Relaxed structures: BaMg2Bi2

In BaMg2Bi2, a fraction x of the Ba atoms was replaced by Ca. Every composition used one cell of 10 atoms with 2 of these sites, and the atoms and the lattice relaxed.

BaMg2Bi2 (Fmmm), relaxed in HSE06 (VASP):
{"group": "Fmmm", "cell": {"a": 6.557, "b": 6.559, "c": 15.038}, "sites": [["Ba", "4a", 0, 0, 0], ["Bi", "8i", 0, 0, 0.3719], ["Mg", "8f", 0.25, 0.25, 0.25]]}

BaMg2Bi2 (started in Fmmm), relaxed in PBEsol (VASP):
{"group": "I4/mmm", "cell": {"a": 4.61, "c": 14.779}, "sites": [["Ba", "2a", 0, 0, 0], ["Bi", "4e", 0, 0, 0.3754], ["Mg", "4d", 0, 0.5, 0.25]]}

BaMg2Bi2 (started in Fmmm), relaxed in r2SCAN (VASP):
{"group": "I4/mmm", "cell": {"a": 4.641, "c": 15.077}, "sites": [["Ba", "2a", 0, 0, 0], ["Bi", "4e", 0, 0, 0.371], ["Mg", "4d", 0, 0.5, 0.25]]}

BaCaMg4Bi4 (Cmmm), unstable to distortion according to a learned potential, relaxed in PBEsol (VASP):
{"group": "Cmmm", "cell": {"a": 6.413, "b": 14.743, "c": 6.401}, "sites": [["Ba", "2c", 0, 0.5, 0.5], ["Bi", "4i", 0, 0.3782, 0], ["Bi", "4j", 0, 0.1209, 0.5], ["Ca", "2a", 0, 0, 0], ["Mg", "8m", 0.25, 0.25, 0.2512]]}

BaCaMg4Bi4 (Cmmm), unstable to distortion according to a learned potential, relaxed in r2SCAN (VASP):
{"group": "Cmmm", "cell": {"a": 6.46, "b": 14.965, "c": 6.444}, "sites": [["Ba", "2c", 0, 0.5, 0.5], ["Bi", "4i", 0, 0.3739, 0], ["Bi", "4j", 0, 0.1248, 0.5], ["Ca", "2a", 0, 0, 0], ["Mg", "8m", 0.25, 0.25, 0.2517]]}

CaMg2Bi2 (Fmmm), relaxed in HSE06 (VASP):
{"group": "Fmmm", "cell": {"a": 6.327, "b": 6.33, "c": 14.799}, "sites": [["Bi", "8i", 0, 0, 0.3795], ["Ca", "4a", 0, 0, 0], ["Mg", "8f", 0.25, 0.25, 0.25]]}

CaMg2Bi2 (Fmmm), relaxed in PBEsol (VASP):
{"group": "Fmmm", "cell": {"a": 6.288, "b": 6.291, "c": 14.639}, "sites": [["Bi", "8i", 0, 0, 0.3825], ["Ca", "4a", 0, 0, 0], ["Mg", "8f", 0.25, 0.25, 0.25]]}

CaMg2Bi2 (Fmmm), relaxed in r2SCAN (VASP):
{"group": "Fmmm", "cell": {"a": 6.329, "b": 6.33, "c": 14.818}, "sites": [["Bi", "8i", 0, 0, 0.3788], ["Ca", "4a", 0, 0, 0], ["Mg", "8f", 0.25, 0.25, 0.25]]}
